Relaxed structures: YCo2AlC

In YCo2AlC, one Y atom in 6 was replaced by Nd or Hf. All runs used one cell of 30 atoms, in which the atoms and the lattice relaxed.

YCo2AlC (Cmcm), relaxed in r2SCAN+SOC:
{"group": "Cmcm", "cell": {"a": 3.812, "b": 10.534, "c": 6.77}, "sites": [["Al", "4c", 0, 0.274, 0.75], ["C", "4a", 0, 0, 0], ["Co", "8f", 0, 0.1601, 0.0596], ["Y", "4c", 0, 0.4459, 0.25]]}

Hf substituting for Y in YCo2AlC (Cmcm), 1 in 6, relaxed in r2SCAN:
30
Lattice="5.6323 -5.2587 0.0007 -5.6323 -5.2587 -0.0007 3.7541 0 -6.7649" pbc="T T T"
C 5.635 -5.235 -6.762
C -1.802 -5.285 -6.711
C 1.801 -5.272 -6.71
Co 1.858 -3.576 -6.361
Co 5.633 -3.538 -6.387
Co 3.772 -8.855 -6.334
Al 1.861 -8.125 -5.07
Hf -0.001 -5.808 -5.074
Y 3.75 -5.819 -5.076
Y 7.513 -5.819 -5.07
Al -0.001 -2.881 -5.074
Al 3.77 -2.867 -5.078
Co 3.773 -8.835 -3.786
Co 1.859 -3.596 -3.813
Co 5.63 -3.538 -3.76
C -1.802 -5.272 -3.438
C 1.801 -5.285 -3.437
C 5.629 -5.235 -3.385
Co -1.817 -6.951 -3.011
Co 1.823 -6.958 -2.999
Co -0.008 -1.665 -2.987
Al 1.889 -2.387 -1.76
Al 3.755 -7.632 -1.691
Y -3.742 -4.703 -1.705
Y -0.013 -4.703 -1.679
Y 3.755 -4.702 -1.691
Al -0.012 -7.645 -1.622
Co -1.938 -6.951 -0.372
Co 1.885 -6.923 -0.396
Co 0.054 -1.7 -0.383

Hf substituting for Y in YCo2AlC (Cmcm), 1 in 6, relaxed in PBEsol:
30
Lattice="5.5917 -5.2404 0.0007 -5.5917 -5.2404 -0.0007 3.727 0 -6.7325" pbc="T T T"
C -1.788 -5.269 -6.679
C 1.787 -5.253 -6.676
C 5.594 -5.215 -6.728
Co 5.592 -3.518 -6.355
Co 3.745 -8.821 -6.302
Co 1.845 -3.556 -6.331
Y 3.721 -5.787 -5.052
Al 3.739 -2.85 -5.053
Al 1.852 -8.091 -5.045
Hf -0.001 -5.774 -5.05
Y 7.461 -5.787 -5.046
Al -0.001 -2.856 -5.05
Co 3.746 -8.797 -3.767
Co 1.845 -3.581 -3.797
Co 5.59 -3.518 -3.743
C -1.788 -5.253 -3.424
C 1.787 -5.269 -3.421
C 5.588 -5.215 -3.37
Co -1.803 -6.932 -2.994
Co 1.81 -6.942 -2.981
Co -0.009 -1.663 -2.971
Al 1.877 -2.389 -1.754
Al 3.728 -7.614 -1.683
Y -3.715 -4.699 -1.696
Y -0.014 -4.699 -1.671
Y 3.728 -4.699 -1.683
Al -0.013 -7.629 -1.612
Co -1.925 -6.932 -0.373
Co 1.872 -6.903 -0.395
Co 0.054 -1.701 -0.385

Hf substituting for Y in YCo2AlC (Cmcm), 1 in 6, relaxed in r2SCAN+SOC:
30
Lattice="5.6317 -5.2591 0.0007 -5.6317 -5.2591 -0.0007 3.7536 0 -6.7645" pbc="T T T"
C 5.634 -5.235 -6.761
C -1.802 -5.285 -6.711
C 1.8 -5.273 -6.709
Co 1.858 -3.576 -6.361
Co 5.633 -3.538 -6.387
Co 3.772 -8.856 -6.334
Al 1.86 -8.126 -5.069
Hf -0.001 -5.809 -5.074
Y 3.75 -5.82 -5.076
Y 7.512 -5.82 -5.07
Al -0.001 -2.882 -5.074
Al 3.77 -2.867 -5.077
Co 3.773 -8.835 -3.786
Co 1.858 -3.597 -3.813
Co 5.63 -3.538 -3.759
C -1.801 -5.273 -3.438
C 1.801 -5.285 -3.437
C 5.628 -5.235 -3.385
Co -1.817 -6.951 -3.011
Co 1.822 -6.959 -3
Co -0.008 -1.665 -2.987
Al 1.89 -2.387 -1.761
Al 3.754 -7.632 -1.691
Y -3.742 -4.703 -1.704
Y -0.013 -4.703 -1.679
Y 3.754 -4.702 -1.691
Al -0.013 -7.646 -1.622
Co -1.938 -6.951 -0.372
Co 1.885 -6.924 -0.395
Co 0.054 -1.7 -0.383
